Tetragonal Mg3ZrHf2O9 from first principles

This crystal was built from Ba3ZrTi2O9 (P4/mmm; itself made from BaTiO3 by substitution) by replacing Ti by Hf, then replacing Ba by Mg.

Method
We optimised the atoms and lattice with plane-wave PBEsol in our DFT code, keeping the symmetry. We then ran the hybrid HSE06 (VASP) on the result. For comparison we relaxed it with the machine-learned potential SevenNet-0.

Computing times, on virtual CPUs of a shared Intel Xeon (Granite Rapids) server
Method | k-points | One run
PBEsol (our DFT code) | 7×7×2 | 36 s on 1 CPU
r2SCAN (our DFT code) | 7×7×2 | 57 s on 1 CPU
HSE06 (VASP) | 4×4×1 | not given
SevenNet-0 | n/a | 1 s on 1 CPU
One run is the wall time to compute the 15-atom cell from scratch, at fixed geometry with those k-points, plus any analysis of its bands, orbitals and charges, which differs between methods.

A machine-learned potential finds that this structure, once disturbed, distorts and gains at least 414 meV per atom.

Structure
data_Mg3ZrHf2O9
_symmetry_space_group_name_H-M 'P4/mmm'
_symmetry_Int_Tables_number 123
_cell_length_a 4.056
_cell_length_b 4.056
_cell_length_c 12.171
_cell_angle_alpha 90
_cell_angle_beta 90
_cell_angle_gamma 90
loop_
_atom_site_label
_atom_site_fract_x
_atom_site_fract_y
_atom_site_fract_z
O1 0 0.5 0.3337
O2 0 0 0.5
O3 0 0 0.1676
O4 0 0.5 0
Hf1 0 0 0.3337
Zr1 0 0 0
Mg1 0.5 0.5 0.5
Mg2 0.5 0.5 0.1683

Stability
At 0 K, PBEsol finds it unstable, with imaginary vibration at the zone centre (down to 255i cm⁻¹).

Properties
Property | Method and value
Band gap (eV) | PBEsol gives 0.75, HSE06 gives 2.02
Formation energy (eV/atom) | PBEsol gives −2.597, SevenNet-0 gives −2.577
Volume per atom (Å³) | PBEsol gives 13.35, SevenNet-0 gives 13.70
Harmonic-mean electron mass (m_e) | PBEsol gives 0.235
Harmonic-mean hole mass (m_e) | PBEsol gives 1.71
Highest TO phonon at Γ (cm⁻¹) | PBEsol gives 858, SevenNet-0 gives 843

In PBEsol the gap is indirect; the valence edge is mainly O p; the conduction edge is mainly Mg s and O s.